Computed properties of Sr2MoCdO6 (Fm-3m)

Sr2MoCdO6 was modelled from Ba2UCoO6 (Fm-3m) by replacing Ba by Sr, then replacing Co by Cd, then replacing U by Mo.

How was it computed?
Our DFT code relaxed the cell in r2SCAN, with our DFT code's soft PAW datasets, plane waves to 500 eV, Gaussian smearing of 0.02 eV. That geometry also served for the hybrid HSE06 (our DFT code). A copy was also relaxed with PBEsol (our DFT code).

Computing times, on virtual CPUs of a shared AMD EPYC server
Method | k-points | One run
r2SCAN (our DFT code) | 6×6×6 | 10 s on 1 CPU
r2SCAN (VASP) | 6×6×6 | not given
PBEsol (our DFT code) | 6×6×6 | 5.8 s on 1 CPU
TASK (VASP) | 6×6×6 | not given
r2SCAN+D3(BJ) (our DFT code) | 6×6×6 | 9.6 s on 1 CPU
HSE06 (our DFT code) | 3×3×3 | 37 s on 1 CPU
M06-HF (VASP) | 3×3×3 | not given
HSE06 (VASP) | 3×3×3 | not given
One run is the wall time to compute the 10-atom cell from scratch, at fixed geometry with those k-points, plus any analysis of its bands, orbitals and charges, which differs between methods. Semilocal runs correct the energies, forces and stresses of HSE06 (our DFT code) and HSE06 (VASP) for a coarse k-mesh, and a single run's time leaves them out.

A machine-learned potential finds that this structure, once disturbed, distorts and gains at least 62 meV per atom. The HSE06 k-mesh is coarse, which can put its gap about 0.1 eV off.

Where are the atoms?
The crystal is cubic (Fm-3m). Its primitive cell in POSCAR format:
Sr2MoCdO6
1.0
0 4.1054 4.1054
4.1054 0 4.1054
4.1054 4.1054 0
O Cd Sr Mo
6 1 2 1
Direct
0.7683 0.2317 0.7683
0.2317 0.2317 0.7683
0.7683 0.7683 0.2317
0.7683 0.2317 0.2317
0.2317 0.7683 0.2317
0.2317 0.7683 0.7683
0.5 0.5 0.5
0.25 0.25 0.25
0.75 0.75 0.75
0 0 0

What does the calculation predict?
Property | r2SCAN | HSE06 | PBEsol
Band gap (eV) | 2.51 | 3.56 | 2.13
Formation energy (eV/atom) | −2.447 | n/a | −2.275
Volume per atom (Å³) | 13.84 | n/a | 13.68
Bulk modulus (GPa) | n/a | n/a | 137

In r2SCAN the gap is indirect; the valence edge is mainly O p and Cd d; the conduction edge is mainly Mo d. M06-HF typically makes a semiconductor's gap 4.5 eV too wide. The hybrid M06-HF in the program VASP disagrees on the band gap, giving 10.32 eV.

What is known of its stability?
At 0 K, PBEsol finds it unstable, with imaginary vibration at the zone centre (down to 193i cm⁻¹).